Relaxed structures: MgCl2

Sheets with different numbers of (0001) layers were taken from layered MgCl2, stacked as in the bulk. Each sheet stands free in vacuum, and its atoms and in-plane lattice relaxed.

A sheet of MgCl2 (R-3m), 1 layer, relaxed in r2SCAN+D3(BJ) (VASP):
3
Lattice="3.6073 0 0 -1.8037 3.124 0 0 0 15.7514" pbc="T T F"
Cl 1.804 1.041 6.504
Mg 0 0 7.876
Cl 0 2.083 9.247

A sheet of MgCl2 (R-3m), 2 layers, relaxed in r2SCAN+D3(BJ) (VASP):
6
Lattice="3.607 0 0 -1.8035 3.1237 0 0 0 21.6087" pbc="T T F"
Cl 1.803 1.041 6.498
Mg 0 0 7.869
Cl 0 2.082 9.237
Cl 0 0 12.372
Mg 0 2.082 13.739
Cl 1.803 1.041 15.111

A sheet of MgCl2 (R-3m), 3 layers, relaxed in r2SCAN+D3(BJ) (VASP):
9
Lattice="3.6068 0 0 -1.8034 3.1236 0 0 0 27.4659" pbc="T T F"
Cl 1.803 1.041 6.51
Mg 0 0 7.881
Cl 0 2.082 9.249
Cl 0 0 12.366
Mg 0 2.082 13.733
Cl 1.803 1.041 15.1
Cl 0 2.082 18.217
Mg 1.803 1.041 19.585
Cl 0 0 20.956
